Relaxed structures: TaS2

In TaS2, one Ta atom in 8 was replaced by As, Rh or Er. All runs used one cell of 24 atoms, in which the atoms and the lattice relaxed.

As substituting for Ta in TaS2 (P63/mmc), 1 in 8, relaxed in r2SCAN+D3(BJ):
{"group": "P-6m2", "cell": {"a": 6.697, "c": 12.12}, "sites": [["As", "1a", 0, 0, 0], ["S", "2h", "1/3", "2/3", 0.3764], ["S", "2i", "2/3", "1/3", 0.1238], ["S", "6n", 0.1717, 0.3433, 0.1301], ["S", "6n", 0.3303, 0.1651, 0.3716], ["Ta", "1b", 0, 0, 0.5], ["Ta", "3j", 0.0155, 0.5077, 0], ["Ta", "3k", 0.5059, 0.0118, 0.5]]}

As substituting for Ta in TaS2 (P63/mmc), 1 in 8, relaxed in rVV10:
{"group": "P-6m2", "cell": {"a": 6.792, "c": 12.134}, "sites": [["As", "1a", 0, 0, 0], ["S", "2h", "1/3", "2/3", 0.3743], ["S", "2i", "2/3", "1/3", 0.1256], ["S", "6n", 0.1729, 0.3458, 0.1321], ["S", "6n", 0.3309, 0.1655, 0.37], ["Ta", "1b", 0, 0, 0.5], ["Ta", "3j", 0.0139, 0.5069, 0], ["Ta", "3k", 0.5049, 0.0097, 0.5]]}

As substituting for Ta in TaS2 (P63/mmc), 1 in 8, relaxed in r2SCAN+rVV10:
{"group": "P-6m2", "cell": {"a": 6.704, "c": 12.179}, "sites": [["As", "1a", 0, 0, 0], ["S", "2h", "1/3", "2/3", 0.3769], ["S", "2i", "2/3", "1/3", 0.1234], ["S", "6n", 0.1717, 0.3434, 0.1297], ["S", "6n", 0.3303, 0.1652, 0.3721], ["Ta", "1b", 0, 0, 0.5], ["Ta", "3j", 0.0156, 0.5078, 0], ["Ta", "3k", 0.5059, 0.0118, 0.5]]}

As substituting for Ta in TaS2 (P63/mmc), 1 in 8, relaxed in HSE06+D3(BJ):
{"group": "P-6m2", "cell": {"a": 6.615, "c": 11.641}, "sites": [["As", "1a", 0, 0, 0], ["S", "2h", "1/3", "2/3", 0.3719], ["S", "2i", "2/3", "1/3", 0.1288], ["S", "6n", 0.171, 0.342, 0.1351], ["S", "6n", 0.3297, 0.1649, 0.3663], ["Ta", "1b", 0, 0, 0.5], ["Ta", "3j", 0.0161, 0.5081, 0], ["Ta", "3k", 0.5063, 0.0125, 0.5]]}

Rh substituting for Ta in TaS2 (P63/mmc), 1 in 8, relaxed in r2SCAN+D3(BJ):
{"group": "P-6m2", "cell": {"a": 6.605, "c": 12.063}, "sites": [["Rh", "1a", 0, 0, 0], ["S", "2h", "1/3", "2/3", 0.3744], ["S", "2i", "2/3", "1/3", 0.1273], ["S", "6n", 0.1644, 0.3289, 0.1277], ["S", "6n", 0.3307, 0.1654, 0.3702], ["Ta", "1b", 0, 0, 0.5], ["Ta", "3j", 0.0081, 0.504, 0], ["Ta", "3k", 0.5059, 0.0119, 0.5]]}

Rh substituting for Ta in TaS2 (P63/mmc), 1 in 8, relaxed in rVV10:
{"group": "P-6m2", "cell": {"a": 6.697, "c": 12.099}, "sites": [["Rh", "1a", 0, 0, 0], ["S", "2h", "1/3", "2/3", 0.3726], ["S", "2i", "2/3", "1/3", 0.1288], ["S", "6n", 0.1654, 0.3309, 0.1294], ["S", "6n", 0.3311, 0.1655, 0.3688], ["Ta", "1b", 0, 0, 0.5], ["Ta", "3j", 0.0073, 0.5036, 0], ["Ta", "3k", 0.5054, 0.0108, 0.5]]}

Rh substituting for Ta in TaS2 (P63/mmc), 1 in 8, relaxed in r2SCAN+rVV10:
{"group": "P-6m2", "cell": {"a": 6.612, "c": 12.123}, "sites": [["Rh", "1a", 0, 0, 0], ["S", "2h", "1/3", "2/3", 0.3749], ["S", "2i", "2/3", "1/3", 0.1269], ["S", "6n", 0.1644, 0.3288, 0.1273], ["S", "6n", 0.3307, 0.1654, 0.3706], ["Ta", "1b", 0, 0, 0.5], ["Ta", "3j", 0.0081, 0.5041, 0], ["Ta", "3k", 0.5059, 0.0119, 0.5]]}

Rh substituting for Ta in TaS2 (P63/mmc), 1 in 8, relaxed in HSE06+D3(BJ):
{"group": "P-6m2", "cell": {"a": 6.518, "c": 11.605}, "sites": [["Rh", "1a", 0, 0, 0], ["S", "2h", "1/3", "2/3", 0.3696], ["S", "2i", "2/3", "1/3", 0.1324], ["S", "6n", 0.1639, 0.3278, 0.1326], ["S", "6n", 0.3301, 0.1651, 0.3649], ["Ta", "1b", 0, 0, 0.5], ["Ta", "3j", 0.0081, 0.5041, 0], ["Ta", "3k", 0.5065, 0.0129, 0.5]]}
